Relaxed structures: BaPSe3

A uniaxial stress strained BaPSe3 along [001]. Positive strain is tensile. The atoms and the rest of the lattice relaxed, so that the only stress is the imposed one.

BaPSe3 (P21/c), -0.8% uniaxial strain along [001], relaxed in PBE (VASP):
{"group": "P2_1/c", "cell": {"a": 7.136, "b": 8.174, "c": 12.378, "beta": 123.66}, "sites": [["Ba", "4e", 0.2935, 0.0985, 0.7533], ["P", "4e", 0.3893, 0.6063, 0.9385], ["Se", "4e", 0.1673, 0.5102, 0.7401], ["Se", "4e", 0.216, 0.6981, 0.0293], ["Se", "4e", 0.3702, 0.2074, 0.0435]]}

BaPSe3 (P21/c), +0.8% uniaxial strain along [001], relaxed in PBE (VASP):
{"group": "P2_1/c", "cell": {"a": 7.138, "b": 8.102, "c": 12.578, "beta": 123.9}, "sites": [["Ba", "4e", 0.2944, 0.0989, 0.7522], ["P", "4e", 0.3905, 0.6079, 0.9394], ["Se", "4e", 0.1683, 0.5128, 0.7427], ["Se", "4e", 0.2154, 0.6988, 0.028], ["Se", "4e", 0.3671, 0.2052, 0.0414]]}

BaPSe3 (P21/c), +1.6% uniaxial strain along [001], relaxed in PBE (VASP):
{"group": "P2_1/c", "cell": {"a": 7.139, "b": 8.06, "c": 12.678, "beta": 123.99}, "sites": [["Ba", "4e", 0.2947, 0.0992, 0.7514], ["P", "4e", 0.3914, 0.6089, 0.9399], ["Se", "4e", 0.1691, 0.5145, 0.744], ["Se", "4e", 0.215, 0.6994, 0.0273], ["Se", "4e", 0.3652, 0.2037, 0.0403]]}

BaPSe3 (P21/c), +1.6% uniaxial strain along [001], other dimensions held, relaxed in PBE (VASP):
{"group": "P2_1/c", "cell": {"a": 7.171, "b": 8.136, "c": 12.678, "beta": 124.18}, "sites": [["Ba", "4e", 0.2951, 0.1004, 0.7521], ["P", "4e", 0.39, 0.6074, 0.9394], ["Se", "4e", 0.1669, 0.5126, 0.7436], ["Se", "4e", 0.2158, 0.6969, 0.0275], ["Se", "4e", 0.3693, 0.2057, 0.0417]]}
